Relaxed structures: Hf2ZrTi2S10

One point defect at a time was put into Hf2ZrTi2S10: S vacancy (site 3 of 5); Ti vacancy; F interstitial. The perfect cell has 45 atoms. Its lattice was held, and the atoms relaxed.

Hf2ZrTi2S10 (P-3m1), relaxed in r2SCAN+D3(BJ):
{"group": "P-3m1", "cell": {"a": 3.558, "c": 28.943}, "sites": [["Hf", "2c", 0, 0, 0.3977], ["S", "2d", "1/3", "2/3", 0.1524], ["S", "2d", "1/3", "2/3", 0.347], ["S", "2d", "1/3", "2/3", 0.5516], ["S", "2d", "1/3", "2/3", 0.7549], ["S", "2d", "1/3", "2/3", 0.9484], ["Ti", "2c", 0, 0, 0.1987], ["Zr", "1a", 0, 0, 0]]}

Hf2ZrTi2S10 (P-3m1), relaxed in rVV10:
{"group": "P-3m1", "cell": {"a": 3.595, "c": 28.921}, "sites": [["Hf", "2c", 0, 0, 0.3979], ["S", "2d", "1/3", "2/3", 0.0522], ["S", "2d", "1/3", "2/3", 0.2459], ["S", "2d", "1/3", "2/3", 0.4493], ["S", "2d", "1/3", "2/3", 0.6536], ["S", "2d", "1/3", "2/3", 0.8481], ["Ti", "2c", 0, 0, 0.1989], ["Zr", "1a", 0, 0, 0]]}

A neutral S vacancy (site 3 of 5) in Hf2ZrTi2S10 (P-3m1), 45-atom cell, relaxed in r2SCAN+D3(BJ):
{"group": "P31m", "cell": {"a": 6.162, "c": 28.943}, "sites": [["Hf", "3c", 0, 0.6194, 0.6], ["Hf", "3c", 0, 0.6665, 0.398], ["S", "1a", 0, 0, 0.0514], ["S", "1a", 0, 0, 0.2454], ["S", "1a", 0, 0, 0.4489], ["S", "1a", 0, 0, 0.847], ["S", "2b", "1/3", "2/3", 0.0514], ["S", "2b", "1/3", "2/3", 0.2454], ["S", "2b", "1/3", "2/3", 0.4492], ["S", "2b", "1/3", "2/3", 0.655], ["S", "2b", "1/3", "2/3", 0.847], ["S", "3c", 0, 0.3042, 0.5526], ["S", "3c", 0, 0.3324, 0.7539], ["S", "3c", 0, 0.3333, 0.3476], ["S", "3c", 0, 0.3333, 0.1526], ["S", "3c", 0, 0.3333, 0.9482], ["Ti", "3c", 0, 0.6667, 0.1988], ["Ti", "3c", 0, 0.6669, 0.8009], ["Zr", "3c", 0, 0.6667, 0.9998]]}

A neutral S vacancy (site 3 of 5) in Hf2ZrTi2S10 (P-3m1), 45-atom cell, relaxed in rVV10:
{"group": "P31m", "cell": {"a": 6.227, "c": 28.921}, "sites": [["Hf", "3c", 0, 0.6196, 0.6001], ["Hf", "3c", 0, 0.6664, 0.3981], ["S", "1a", 0, 0, 0.0521], ["S", "1a", 0, 0, 0.2462], ["S", "1a", 0, 0, 0.4497], ["S", "1a", 0, 0, 0.8474], ["S", "2b", "1/3", "2/3", 0.0521], ["S", "2b", "1/3", "2/3", 0.2462], ["S", "2b", "1/3", "2/3", 0.4501], ["S", "2b", "1/3", "2/3", 0.6558], ["S", "2b", "1/3", "2/3", 0.8474], ["S", "3c", 0, 0.3044, 0.5519], ["S", "3c", 0, 0.3322, 0.7531], ["S", "3c", 0, 0.3333, 0.347], ["S", "3c", 0, 0.3333, 0.152], ["S", "3c", 0, 0.3333, 0.9476], ["Ti", "3c", 0, 0.6667, 0.1989], ["Ti", "3c", 0, 0.6669, 0.8007], ["Zr", "3c", 0, 0.6667, 0.9999]]}

A neutral Ti vacancy in Hf2ZrTi2S10 (P-3m1), 45-atom cell, relaxed in r2SCAN+D3(BJ):
44
Lattice="5.3364 3.081 0 0 -6.162 0 0 0 -28.9434" pbc="T T T"
S 3.301 -3.979 -27.455
S 1.52 -0.89 -27.469
S 5.085 -0.889 -27.458
S 3.022 -1.863 -24.797
S 1.399 -4.928 -24.175
S 4.98 1.494 -23.965
Ti 1.716 -2.744 -23.179
Ti 3.602 -0.33 -23.199
S 0.346 -4.576 -22.411
S 3.92 1.851 -22.207
S 2.3 -1.213 -21.58
S 0.246 -2.18 -18.884
S 3.812 -2.181 -18.874
S 2.029 0.909 -18.887
Hf 2.026 -3.204 -17.412
Hf 0.25 -0.125 -17.416
Hf 3.806 -0.122 -17.412
S 0.247 -4.231 -15.947
S 2.025 -1.148 -15.948
S 3.804 1.932 -15.947
S 0.077 -2.09 -12.968
S 3.635 -2.09 -12.968
S 1.856 0.991 -12.968
Hf 1.854 -3.116 -11.501
Hf 0.075 -0.035 -11.501
Hf 3.633 -0.035 -11.501
S 0.073 -4.142 -10.034
S 1.852 -1.061 -10.034
S 3.631 2.02 -10.034
S 1.685 -5.093 -7.093
S 3.463 -2.013 -7.093
S 5.241 1.068 -7.092
Ti 1.689 -3.059 -5.755
Ti 3.47 0.021 -5.755
Ti 5.247 -3.059 -5.75
S 3.46 -4.063 -4.412
S 1.682 -0.983 -4.413
S 5.239 -0.984 -4.413
S 1.526 -5.003 -1.502
S 3.307 -1.923 -1.502
S 5.084 1.161 -1.502
Zr 1.525 -2.948 -0.014
Zr 5.081 -2.946 -0.005
Zr 3.305 0.133 -0.013

A neutral Ti vacancy in Hf2ZrTi2S10 (P-3m1), 45-atom cell, relaxed in rVV10:
44
Lattice="5.3923 3.1133 0 0 -6.2265 0 0 0 -28.9213" pbc="T T T"
Zr 5.128 -2.975 -28.916
S 3.33 -4.02 -27.407
S 1.53 -0.898 -27.422
S 5.134 -0.897 -27.411
S 3.049 -1.88 -24.786
S 1.406 -4.953 -24.169
S 5.018 1.521 -23.965
Ti 1.704 -2.747 -23.166
Ti 3.672 -0.354 -23.161
S 0.353 -4.622 -22.363
S 3.96 1.855 -22.162
S 2.321 -1.219 -21.543
S 0.252 -2.202 -18.892
S 3.857 -2.203 -18.881
S 2.055 0.921 -18.895
Hf 2.051 -3.236 -17.4
Hf 0.257 -0.126 -17.406
Hf 3.851 -0.122 -17.399
S 0.254 -4.274 -15.916
S 2.051 -1.158 -15.916
S 3.849 1.954 -15.915
S 0.089 -2.113 -12.989
S 3.684 -2.113 -12.989
S 1.887 1 -12.989
Hf 1.884 -3.15 -11.502
Hf 0.086 -0.037 -11.502
Hf 3.681 -0.037 -11.502
S 0.085 -4.186 -10.015
S 1.883 -1.073 -10.015
S 3.68 2.04 -10.015
S 1.721 -5.136 -7.112
S 3.517 -2.022 -7.113
S 5.316 1.089 -7.114
Ti 5.257 -3.135 -5.767
Ti 1.663 -3.136 -5.746
Ti 3.458 -0.021 -5.743
S 3.504 -4.091 -4.392
S 1.704 -0.978 -4.391
S 5.301 -0.978 -4.39
S 1.536 -5.054 -1.51
S 3.336 -1.942 -1.51
S 5.131 1.176 -1.51
Zr 1.534 -2.978 -0.007
Zr 3.334 0.135 -0.005

A neutral F interstitial in Hf2ZrTi2S10 (P-3m1), 45-atom cell, relaxed in r2SCAN+D3(BJ):
46
Lattice="5.3364 3.081 0 0 -6.162 0 0 0 -28.9434" pbc="T T T"
S 0.039 -4.127 -27.475
S 1.818 -1.046 -27.475
S 3.596 2.035 -27.475
S 0.039 -2.076 -24.611
S 3.595 -2.074 -24.611
S 1.819 1.007 -24.611
Ti 1.818 -3.105 -23.257
Ti 0.039 -0.024 -23.282
Ti 3.596 -0.024 -23.257
S 0.039 -4.13 -21.934
S 1.816 -1.048 -21.934
S 3.597 2.033 -21.934
S 3.762 -2.17 -19.021
S 0.039 -1.883 -19.021
S 1.652 0.911 -19.021
Hf 1.817 -3.102 -17.779
Hf 3.596 -0.021 -17.779
Hf 0.039 -0.021 -16.973
S 0.039 -3.774 -16.154
S 2.124 -1.225 -16.154
S 3.289 1.856 -16.154
F 0.039 -0.021 -15.03
S 0.039 -2.094 -12.867
S 3.581 -2.067 -12.867
S 1.833 1.014 -12.867
Hf 1.817 -3.103 -11.403
Hf 0.039 -0.022 -11.442
Hf 3.596 -0.022 -11.403
S 0.039 -4.143 -9.938
S 1.807 -1.043 -9.938
S 3.607 2.038 -9.938
S 0.039 -2.078 -7.062
S 3.596 -2.079 -7.062
S 1.817 1.002 -7.062
Ti 1.817 -3.113 -5.729
Ti 0.039 -0.032 -5.727
Ti 3.596 -0.032 -5.729
S 0.039 -4.133 -4.385
S 1.818 -1.052 -4.385
S 3.596 2.029 -4.385
S 0.039 -2.073 -1.516
S 3.596 -2.073 -1.516
S 1.817 1.008 -1.516
Zr 1.817 -3.1 -0.024
Zr 0.039 -0.019 -0.024
Zr 3.596 -0.019 -0.024
